Relaxed structures: AgInSe2

One point defect at a time was put into AgInSe2: Ag-on-In antisite; F interstitial. The perfect cell has 32 atoms. Its lattice was held, and the atoms relaxed.

A neutral Ag-on-In antisite in AgInSe2 (P-4m2), 32-atom cell, relaxed in PBEsol (Quantum ESPRESSO):
{"group": "I-42m", "cell": {"a": 11.909, "c": 12.295}, "sites": [["Ag", "2b", 0, 0, 0.5], ["Ag", "16j", 0.005, 0.2484, 0.2523], ["In", "2a", 0, 0, 0], ["In", "4c", 0, 0.5, 0], ["In", "8i", 0.2491, 0.2491, 0.4959], ["Se", "8i", 0.1233, 0.1233, 0.3764], ["Se", "8i", 0.124, 0.124, 0.8708], ["Se", "16j", 0.1248, 0.3735, 0.6268]]}

A neutral F interstitial in AgInSe2 (P-4m2), 32-atom cell, relaxed in PBEsol (Quantum ESPRESSO):
{"group": "I-42m", "cell": {"a": 11.909, "c": 12.295}, "sites": [["Ag", "4d", 0, 0.5, 0.25], ["Ag", "4e", 0, 0, 0.246], ["Ag", "8i", 0.2388, 0.2388, 0.761], ["F", "2a", 0, 0, 0], ["In", "8f", 0, 0.2276, 0], ["In", "8g", 0, 0.2549, 0.5], ["Se", "8i", 0.1227, 0.1227, 0.6242], ["Se", "8i", 0.1352, 0.1352, 0.142], ["Se", "16j", 0.1181, 0.3713, 0.8779]]}
